Relaxed structures: ScNi5

The amount of Al in ScNi5 was varied, by putting it in place of one Ni atom (6-fold site) in cells of 36, 18 and 12 atoms. In each cell the atoms and the lattice relaxed.

ScNi5 (P6/mmm), spin-polarized, relaxed in r2SCAN (VASP):
{"group": "P6/mmm", "cell": {"a": 4.704, "c": 3.917}, "sites": [["Ni", "2c", "1/3", "2/3", 0], ["Ni", "3g", 0, 0.5, 0.5], ["Sc", "1a", 0, 0, 0]]}

ScNi5 (P6/mmm), spin-polarized, relaxed in rMS-RPBEl (VASP):
{"group": "P6/mmm", "cell": {"a": 4.723, "c": 3.918}, "sites": [["Ni", "2c", "1/3", "2/3", 0], ["Ni", "3g", 0, 0.5, 0.5], ["Sc", "1a", 0, 0, 0]]}

Al substituting for Ni (6-fold site) in ScNi5 (P6/mmm), 3.33% Al, spin-polarized, relaxed in r2SCAN (VASP):
{"group": "P-62m", "cell": {"a": 8.178, "c": 7.833}, "sites": [["Al", "1a", 0, 0, 0], ["Ni", "1b", 0, 0, 0.5], ["Ni", "2c", "1/3", "2/3", 0], ["Ni", "2d", "1/3", "2/3", 0.5], ["Ni", "3f", 0, 0.677, 0], ["Ni", "3g", 0, 0.6645, 0.5], ["Ni", "6i", 0, 0.833, 0.2536], ["Ni", "12l", 0.1667, 0.6667, 0.2497], ["Sc", "3f", 0, 0.351, 0], ["Sc", "3g", 0, 0.3339, 0.5]]}

Al substituting for Ni (6-fold site) in ScNi5 (P6/mmm), 3.33% Al, spin-polarized, relaxed in PBEsol (VASP):
{"group": "P-62m", "cell": {"a": 8.126, "c": 7.817}, "sites": [["Al", "1a", 0, 0, 0], ["Ni", "1b", 0, 0, 0.5], ["Ni", "2c", "1/3", "2/3", 0], ["Ni", "2d", "1/3", "2/3", 0.5], ["Ni", "3f", 0, 0.6766, 0], ["Ni", "3g", 0, 0.6633, 0.5], ["Ni", "6i", 0, 0.833, 0.2533], ["Ni", "12l", 0.1667, 0.667, 0.2492], ["Sc", "3f", 0, 0.3514, 0], ["Sc", "3g", 0, 0.3338, 0.5]]}

Al substituting for Ni (6-fold site) in ScNi5 (P6/mmm), 6.67% Al, spin-polarized, relaxed in r2SCAN (VASP):
{"group": "R32", "cell": {"a": 8.207, "c": 11.756}, "sites": [["Al", "3b", 0, 0, 0.5], ["Ni", "6c", 0, 0, 0.1644], ["Ni", "9d", 0, 0.1677, 0], ["Ni", "9e", 0, 0.3194, 0.5], ["Ni", "18f", 0.0005, 0.1669, 0.3299], ["Sc", "9e", 0, 0.6486, 0.5]]}

Al substituting for Ni (6-fold site) in ScNi5 (P6/mmm), 6.67% Al, spin-polarized, relaxed in PBEsol (VASP):
{"group": "R32", "cell": {"a": 8.156, "c": 11.743}, "sites": [["Al", "3b", 0, 0, 0.5], ["Ni", "6c", 0, 0, 0.1646], ["Ni", "9d", 0, 0.1676, 0], ["Ni", "9e", 0, 0.3199, 0.5], ["Ni", "18f", 0.001, 0.1673, 0.3301], ["Sc", "9e", 0, 0.6482, 0.5]]}

Al substituting for Ni (6-fold site) in ScNi5 (P6/mmm), 10% Al, spin-polarized, relaxed in r2SCAN (VASP):
12
Lattice="4.7724 0 0 -2.3862 4.133 0 0 0 7.7884" pbc="T T T"
Sc 0 0 0
Ni 2.386 1.378 0
Al 0 2.755 0
Ni 2.386 0.004 1.954
Ni 1.196 2.065 1.954
Ni 3.576 2.065 1.954
Sc 0 0 3.894
Ni 2.386 1.378 3.894
Ni 0 2.755 3.894
Ni 2.386 0.004 5.834
Ni 1.196 2.065 5.834
Ni 3.576 2.065 5.834

Al substituting for Ni (6-fold site) in ScNi5 (P6/mmm), 10% Al, spin-polarized, relaxed in PBEsol (VASP):
12
Lattice="4.7434 0 0 -2.3717 4.1079 0 0 0 7.7791" pbc="T T T"
Sc 0 0 0
Ni 2.372 1.369 0
Al 0 2.739 0
Ni 2.372 0.004 1.948
Ni 1.189 2.052 1.948
Ni 3.554 2.052 1.948
Sc 0 0 3.89
Ni 2.372 1.369 3.89
Ni 0 2.739 3.89
Ni 2.372 0.004 5.831
Ni 1.189 2.052 5.831
Ni 3.554 2.052 5.831

Al substituting for Ni (6-fold site) in ScNi5 (P6/mmm), 10% Al, spin-polarized, relaxed in rMS-RPBEl (VASP):
12
Lattice="4.7956 0 0 -2.3978 4.1531 0 0 0 7.7919" pbc="T T T"
Sc 0 0 0
Ni 2.398 1.384 0
Al 0 2.769 0
Ni 2.398 0.004 1.954
Ni 1.203 2.074 1.954
Ni 3.593 2.074 1.954
Sc 0 0 3.896
Ni 2.398 1.384 3.896
Ni 0 2.769 3.896
Ni 2.398 0.004 5.838
Ni 1.203 2.074 5.838
Ni 3.593 2.074 5.838

Al substituting for Ni (6-fold site) in ScNi5 (P6/mmm), 10% Al, spin-polarized, relaxed in LDA (SIESTA):
12
Lattice="4.6767 0 0 -2.3384 4.0502 0 0 0 7.6984" pbc="T T T"
Sc 0 0 0
Ni 2.338 1.35 0
Al 0 2.7 0
Ni 2.338 0.003 1.926
Ni 1.171 2.024 1.926
Ni 3.505 2.024 1.926
Sc 0 0 3.849
Ni 2.338 1.35 3.849
Ni 0 2.7 3.849
Ni 2.338 0.003 5.772
Ni 1.171 2.024 5.772
Ni 3.505 2.024 5.772
